Orthorhombic Pt2Pd3 from first principles

The starting structure is that of Pd (Fm-3m), with 2/5 of the Pd replaced by Pt in one ordered arrangement.

PBE: plane-wave DFT (VASP), gave the structure
MACE-MPA-0: machine-learned potential, relaxed for itself

Computing times, on virtual CPUs of a shared server
Method | k-points | One run
PBE (VASP) | 12×12×12 | 3.9 min on 1 CPU
MACE-MPA-0 | n/a | under 1 s on 1 CPU
One run is the wall time to compute the 5-atom cell from scratch, at fixed geometry with those k-points, plus any analysis of its bands, orbitals and charges, which differs between methods.

The density of states is a broadened average over interpolated bands, and can be 20% or more from the value at the Fermi level itself.

Orthorhombic, Immm (No. 71), with a = 2.785 Å, b = 3.964 Å, c = 13.925 Å
Pd 4i (0, 0, 0.2005), 2a (0, 0, 0)
Pt 4i (0, 0, 0.4004)

At 0 K, MACE-MPA-0 finds no imaginary vibration in a supercell of 40 atoms.

Property | Method and value
Formation energy (eV/atom) | PBE gives −0.024, MACE-MPA-0 gives −0.027
Volume per atom (Å³) | PBE gives 15.37, MACE-MPA-0 gives 15.44
Bulk modulus (GPa) | MACE-MPA-0 gives 192
Density of states at E_F (states/eV per atom) | PBE gives 1.99

It has no band gap in PBE, and the states at the Fermi level are mainly Pd d and Pt d. The force field EAM disagrees on the bulk modulus, giving 261 GPa.